Computed properties of Ag2ZnSnTe4 (Aem2)

Ag2ZnSnTe4 was derived from Ag2ZnSnTe4 (I-4; itself made from CuGaTe2 by substitution) by rearranging the Ag and Sn atoms into a pattern of space group Aem2.

Method
PBEsol: plane-wave DFT (VASP), gave the structure
SevenNet-0: machine-learned potential, relaxed for itself

Computing times, on virtual CPUs of a shared server
Method | k-points | One run
PBEsol (VASP) | 5×5×4 | 1.9 min on 8 CPUs
SevenNet-0 | n/a | under 1 s on 1 CPU
One run is the wall time to compute the 16-atom cell from scratch, at fixed geometry with those k-points, plus any analysis of its bands, orbitals and charges, which differs between methods.

The density of states is a broadened average over interpolated bands, and can be 20% or more from the value at the Fermi level itself.

Structure
Orthorhombic, Aem2 (No. 39), with a = 8.931 Å, b = 9.013 Å, c = 12.471 Å
Zn 4c (0.236, 1/4, 0.7501)
Ag 4c (0.250, 1/4, 0.2489), 4a (0, 0, 0.4897)
Sn 4b (1/2, 0, 0.0110)
Te 8d (0.238, 0.006, 0.6320), 4c (0.002, 1/4, 0.8685), 4c (0.510, 1/4, 0.3678)

Properties
Method | Formation energy (eV/atom) | Volume per atom (Å³) | Bulk modulus (GPa) | Density of states within 0.4 eV of E_F (states/eV per atom)
PBEsol | −0.117 | 31.37 | n/a | 0.26
SevenNet-0 | −0.222 | 33.47 | 34 | n/a

It has no band gap in PBEsol.

Stability
At 0 K, SevenNet-0 finds no imaginary vibration in a supercell of 64 atoms. In PBEsol another ordering, of space group I-4, lies 50 meV/atom lower.